Relaxed structures: La2Ir3NiP4

Shear strain was applied to La2Ir3NiP4 between [110] and [001]. The strain is the decrease of the right angle between them, in hundredths of a radian. Only the atoms relaxed in the strained cells.

La2Ir3NiP4 (P-4m2), relaxed in PBEsol (VASP):
{"group": "P-4m2", "cell": {"a": 4.177, "c": 9.426}, "sites": [["Ir", "1b", 0.5, 0.5, 0], ["Ir", "2g", 0, 0.5, 0.6142], ["La", "2g", 0, 0.5, 0.2525], ["Ni", "1a", 0, 0, 0], ["P", "1c", 0.5, 0.5, 0.5], ["P", "1d", 0, 0, 0.5], ["P", "2g", 0, 0.5, 0.8695]]}

La2Ir3NiP4 (P-4m2), +1.2% shear strain between [110] and [001], relaxed in PBEsol (VASP):
{"group": "C2", "cell": {"a": 5.908, "b": 5.908, "c": 9.426, "beta": 90.69}, "sites": [["Ir", "2a", 0, 0.499, 0], ["Ir", "4c", 0.249, 0.7499, 0.3858], ["La", "4c", 0.2492, 0.2498, 0.2525], ["Ni", "2a", 0, 0, 0], ["P", "2b", 0, 0.5006, 0.5], ["P", "2b", 0, 0.9994, 0.5], ["P", "4c", 0.2494, 0.7507, 0.1305]]}

La2Ir3NiP4 (P-4m2), +2.4% shear strain between [110] and [001], relaxed in r2SCAN (VASP) (doubtful: the cells may differ in a second way, such as a distortion that only some of them made, so their differences needn't come from the stated change):
{"group": "C2", "cell": {"a": 5.968, "b": 5.967, "c": 9.467, "beta": 91.38}, "sites": [["Ir", "2a", 0, 0.5071, 0], ["Ir", "4c", 0.248, 0.7509, 0.3879], ["La", "4c", 0.2463, 0.2504, 0.2528], ["Ni", "2a", 0, 0.9815, 0], ["P", "2b", 0, 0.5026, 0.5], ["P", "2b", 0, 0.9995, 0.5], ["P", "4c", 0.2495, 0.2534, 0.87]]}

La2Ir3NiP4 (P-4m2), +2.4% shear strain between [110] and [001], relaxed in PBEsol (VASP):
{"group": "C2", "cell": {"a": 5.908, "b": 5.908, "c": 9.427, "beta": 91.38}, "sites": [["Ir", "2a", 0, 0.4982, 0], ["Ir", "4c", 0.248, 0.7499, 0.3858], ["La", "4c", 0.2482, 0.2496, 0.2526], ["Ni", "2a", 0, 0.9997, 0], ["P", "2b", 0, 0.5012, 0.5], ["P", "2b", 0, 0.9989, 0.5], ["P", "4c", 0.2488, 0.7516, 0.1305]]}

La2Ir3NiP4 (P-4m2), +3.6% shear strain between [110] and [001], relaxed in r2SCAN (VASP) (doubtful: the cells may differ in a second way, such as a distortion that only some of them made, so their differences needn't come from the stated change):
{"group": "C2", "cell": {"a": 5.968, "b": 5.967, "c": 9.468, "beta": 92.06}, "sites": [["Ir", "2a", 0, 0.5053, 0], ["Ir", "4c", 0.2469, 0.7507, 0.3879], ["La", "4c", 0.2456, 0.2501, 0.2528], ["Ni", "2a", 0, 0.9833, 0], ["P", "2b", 0, 0.503, 0.5], ["P", "2b", 0, 0.9989, 0.5], ["P", "4c", 0.2496, 0.754, 0.1303]]}

La2Ir3NiP4 (P-4m2), +3.6% shear strain between [110] and [001], relaxed in PBEsol (VASP):
{"group": "C2", "cell": {"a": 5.909, "b": 5.908, "c": 9.428, "beta": 92.06}, "sites": [["Ir", "2a", 0, 0.4973, 0], ["Ir", "4c", 0.247, 0.7498, 0.3859], ["La", "4c", 0.2473, 0.2493, 0.2527], ["Ni", "2a", 0, 0.9996, 0], ["P", "2b", 0, 0.5017, 0.5], ["P", "2b", 0, 0.9982, 0.5], ["P", "4c", 0.2482, 0.7524, 0.1306]]}
